Relaxed structures: Al3NPSb

Films of Al3NPSb with (010) faces were cut to different thicknesses. Each has the bulk's composition, and bare surfaces. Indices refer to the conventional cell of the ordered crystal (Cm). The in-plane lattice was held at the bulk's, and all atoms relaxed.

The (010) surface of Al3NPSb (Cm), 3.6 Å film, relaxed in r2SCAN (VASP):
12
Lattice="11.4249 -0.0091 0 -0.0043 5.2695 0 0 0 14.8163" pbc="T T F"
Sb 3.61 1.565 5.656
P 7.824 1.537 6.257
Al 5.807 2.577 6.749
N 11.407 1.566 7.305
Al 1.617 2.367 7.251
Al 3.998 4.851 7.313
Al 9.713 2.212 7.503
N 5.693 4.206 7.512
Al 7.327 4.997 7.565
Al 0.093 5.217 8.067
P 2.109 4.176 8.559
Sb 9.32 4.195 9.16

The (010) surface of Al3NPSb (Cm), 3.6 Å film, relaxed in PBEsol (VASP):
12
Lattice="11.4583 -0.0001 0 -0.0002 5.2966 0 0 0 14.8163" pbc="T T F"
Sb 3.626 1.594 5.673
P 7.847 1.56 6.245
Al 5.825 2.582 6.794
N 11.441 1.586 7.295
Al 1.628 2.375 7.276
Al 4.007 4.868 7.297
Al 9.737 2.22 7.519
N 5.712 4.235 7.522
Al 7.357 5.023 7.54
Al 0.096 5.23 8.023
P 2.117 4.209 8.572
Sb 9.355 4.242 9.144

The (010) surface of Al3NPSb (Cm), 5.4 Å film, relaxed in r2SCAN (VASP):
18
Lattice="11.4249 -0.0091 0 -0.0043 5.2695 0 0 0 16.6327" pbc="T T F"
Sb 3.877 1.289 5.924
P 7.541 1.336 6.248
Al 9.725 2.059 6.727
Al 1.6 2.359 6.729
N 0.015 1.499 6.766
Al 5.832 2.818 6.862
Al 7.191 0.132 8.316
Al 0.124 0.438 8.316
P 1.908 4.104 8.316
N 5.723 4.084 8.316
Sb 9.459 4.122 8.316
Al 4.067 5.17 8.316
Al 5.832 2.818 9.77
N 0.015 1.499 9.867
Al 9.725 2.059 9.906
Al 1.6 2.359 9.904
P 7.541 1.336 10.385
Sb 3.877 1.289 10.709

The (010) surface of Al3NPSb (Cm), 5.4 Å film, relaxed in PBEsol (VASP):
18
Lattice="11.4583 -0.0001 0 -0.0002 5.2966 0 0 0 16.6327" pbc="T T F"
Sb 3.905 1.288 5.932
P 7.555 1.347 6.235
Al 1.618 2.359 6.747
N 0.02 1.503 6.757
Al 9.75 2.062 6.753
Al 5.853 2.842 6.873
Al 7.187 0.166 8.316
Al 0.129 0.443 8.316
P 1.921 4.135 8.316
N 5.74 4.123 8.316
Sb 9.472 4.169 8.316
Al 4.085 5.212 8.316
Al 5.853 2.842 9.759
N 0.02 1.503 9.876
Al 9.75 2.062 9.879
Al 1.618 2.359 9.885
P 7.555 1.347 10.397
Sb 3.905 1.288 10.701

The (010) surface of Al3NPSb (Cm), 7.3 Å film, relaxed in r2SCAN (VASP):
24
Lattice="11.4249 -0.0091 0 -0.0043 5.2695 0 0 0 18.449" pbc="T T F"
Sb 3.837 1.327 5.798
P 7.579 1.299 6.215
Al 9.719 2.028 6.836
Al 1.597 2.332 6.818
N 0.01 1.501 6.949
Al 5.84 2.687 6.924
Al 4.06 5.039 8.031
Al 7.221 0.042 8.189
N 5.738 4.046 8.245
P 1.859 4.097 8.31
Sb 9.515 4.078 8.349
Al 0.125 0.461 8.46
Al 5.835 3.091 9.989
Sb 3.804 1.448 10.1
P 7.573 1.457 10.139
N 0.028 1.416 10.204
Al 1.506 2.681 10.26
Al 9.775 2.4 10.418
Al 0.13 0.057 11.525
N 5.72 4.131 11.5
Al 4.005 4.667 11.613
Al 7.307 4.962 11.631
P 1.865 3.939 12.234
Sb 9.548 3.957 12.651

The (010) surface of Al3NPSb (Cm), 7.3 Å film, relaxed in PBEsol (VASP):
24
Lattice="11.4583 -0.0001 0 -0.0002 5.2966 0 0 0 18.449" pbc="T T F"
Sb 3.864 1.325 5.824
P 7.593 1.302 6.211
Al 1.618 2.337 6.85
N 0.013 1.518 6.943
Al 9.737 2.034 6.866
Al 5.861 2.681 6.974
Al 4.083 5.068 8.051
Al 7.223 0.058 8.2
P 1.87 4.136 8.316
N 5.759 4.075 8.26
Sb 9.539 4.126 8.344
Al 0.13 0.472 8.455
Al 5.859 3.12 9.994
Sb 3.81 1.477 10.105
P 7.599 1.487 10.133
N 0.03 1.427 10.189
Al 1.494 2.707 10.249
Al 9.812 2.42 10.398
Al 0.132 0.033 11.475
N 5.742 4.166 11.506
Al 4.008 4.682 11.583
Al 7.348 4.985 11.6
P 1.864 3.95 12.238
Sb 9.593 3.973 12.625
